Relaxed structures: Sr3As2

Films of Sr3As2 were cut with (010) or (100) faces. Each has the bulk's composition, and bare surfaces. The in-plane lattice was held at the bulk's, and all atoms relaxed.

Sr3As2 (Immm), relaxed in r2SCAN+rVV10:
{"group": "Immm", "cell": {"a": 4.593, "b": 5.983, "c": 14.491}, "sites": [["As", "4j", 0, 0.5, 0.3513], ["Sr", "2a", 0, 0, 0], ["Sr", "4i", 0, 0, 0.2914]]}

The (010) surface of Sr3As2 (Immm), 11.9 Å film, relaxed in r2SCAN:
20
Lattice="14.5934 0 0 0 4.6122 0 0 0 21.9503" pbc="T T F"
Sr 7.297 2.304 6.256
Sr 3.267 2.304 6.532
Sr 11.326 2.304 6.532
As 5.133 4.61 6.514
As 9.46 4.61 6.514
As 2.177 2.304 9.421
As 12.416 2.304 9.421
Sr 0 4.61 9.432
Sr 4.272 4.61 9.494
Sr 10.321 4.61 9.494
Sr 3.025 2.303 12.456
Sr 7.297 2.303 12.519
Sr 11.569 2.303 12.456
As 5.12 4.609 12.529
As 9.474 4.609 12.529
As 2.163 2.303 15.436
As 12.43 2.303 15.436
Sr 4.029 4.609 15.418
Sr 10.564 4.609 15.418
Sr 0 4.609 15.694

The (010) surface of Sr3As2 (Immm), 11.9 Å film, relaxed in PBEsol:
20
Lattice="14.3351 0 0 0 4.5504 0 0 0 21.9503" pbc="T T F"
Sr 7.168 2.273 6.284
As 5.037 4.548 6.536
As 9.298 4.548 6.536
Sr 3.17 2.273 6.562
Sr 11.165 2.273 6.562
As 2.143 2.273 9.432
As 12.192 2.273 9.432
Sr 0 4.548 9.433
Sr 4.232 4.548 9.502
Sr 10.103 4.548 9.502
Sr 2.935 2.272 12.448
Sr 11.4 2.272 12.448
Sr 7.168 2.272 12.517
As 5.024 4.548 12.518
As 9.311 4.548 12.518
As 2.13 2.272 15.414
As 12.205 2.272 15.414
Sr 3.998 4.547 15.388
Sr 10.337 4.547 15.388
Sr 0 4.547 15.666

The (100) surface of Sr3As2 (Immm), 9.1 Å film, relaxed in PBEsol:
20
Lattice="5.9662 0 0 0 14.3351 0 0 0 19.8151" pbc="T T F"
Sr 2.981 2.666 6.507
Sr 2.981 11.669 6.507
As 5.964 2.177 6.666
As 5.964 12.158 6.666
Sr 2.981 7.168 6.854
As 2.981 4.961 8.646
As 2.981 9.374 8.646
Sr 5.964 0 8.769
Sr 5.964 4.241 8.796
Sr 5.964 10.094 8.796
Sr 2.981 2.926 11.02
Sr 2.981 7.168 11.046
Sr 2.981 11.409 11.02
As 5.964 2.206 11.169
As 5.964 12.129 11.169
Sr 5.964 0 12.961
As 2.981 4.991 13.149
As 2.981 9.344 13.149
Sr 5.964 4.502 13.308
Sr 5.964 9.833 13.308

The (100) surface of Sr3As2 (Immm), 9.1 Å film, relaxed in r2SCAN+rVV10:
20
Lattice="5.9831 0 0 0 14.4899 0 0 0 19.8151" pbc="T T F"
Sr 2.99 2.713 6.443
Sr 2.99 11.777 6.443
As 5.981 2.193 6.612
As 5.981 12.297 6.612
Sr 2.99 7.245 6.848
As 2.99 5.015 8.641
As 2.99 9.475 8.641
Sr 5.981 0 8.738
Sr 5.981 4.254 8.769
Sr 5.981 10.236 8.769
Sr 2.99 2.991 11.046
Sr 2.99 11.499 11.046
Sr 2.99 7.245 11.077
As 5.981 2.23 11.174
As 5.981 12.26 11.174
Sr 5.981 0 12.967
As 2.99 5.052 13.203
As 2.99 9.438 13.203
Sr 5.981 4.532 13.372
Sr 5.981 9.958 13.372
